Crystal record: Cr3GaP (Pm-3m)

Cr3GaP was derived from Cr3GaN (Pm-3m) by replacing N by P.

The geometry is from PBEsol (VASP, 520 eV cutoff) under symmetry constraints. Single-point runs followed with the hybrid HSE06 (VASP). Values from the machine-learned potential SevenNet-0 and SCAN (VASP) follow a separate relaxation.

Computing times, on virtual CPUs of a shared server
Method | k-points | One run
PBEsol (VASP) | 9×9×9 | 1.7 min on 1 CPU
SCAN (VASP) | 9×9×9 | 2.9 min on 4 CPUs
HSE06 (VASP) | 5×5×5 | 22 min on 8 CPUs
SevenNet-0 | n/a | under 1 s on 1 CPU
One run is the wall time to compute the 5-atom cell from scratch, at fixed geometry with those k-points, plus any analysis of its bands, orbitals and charges, which differs between methods.

A machine-learned potential finds that this structure, once disturbed, distorts and gains at least 460 meV per atom. The density of states is a broadened average over interpolated bands, and can be 20% or more from the value at the Fermi level itself. The formation energy's elemental references include orthorhombic P. Bulk Cr3GaP was computed with parallel spins. At its relaxed geometry under PBEsol, the lower of two antiparallel starts ends within 15 meV per magnetic atom, so the true order is left open.

Property | Method and value
Formation energy (eV/atom) | PBEsol gives 0.458, SevenNet-0 gives 0.172
Spin moment per atom (μB) | PBEsol gives 1.22, HSE06 gives 1.85, SCAN gives 1.72
Volume per atom (Å³) | PBEsol gives 15.09, SevenNet-0 gives 15.10
Bulk modulus (GPa) | PBEsol gives 115
Density of states at E_F (states/eV per atom) | PBEsol gives 0.87, SCAN gives 0.67
Shear modulus (GPa) | PBEsol gives 44
Highest phonon at Γ (cm⁻¹) | SevenNet-0 gives 664

It has no band gap in PBEsol, and the states at the Fermi level are mainly Cr d.

At 0 K, local-orbital LDA in the program CP2K finds it unstable, with imaginary vibration at the zone centre (down to 66i cm⁻¹). In PBEsol it is unstable against its elements.

The crystal is cubic, Pm-3m (No. 221), with a = 4.225 Å. Its sites are P 1b (1/2, 1/2, 1/2); Cr 3c (0, 1/2, 1/2); Ga 1a (0, 0, 0).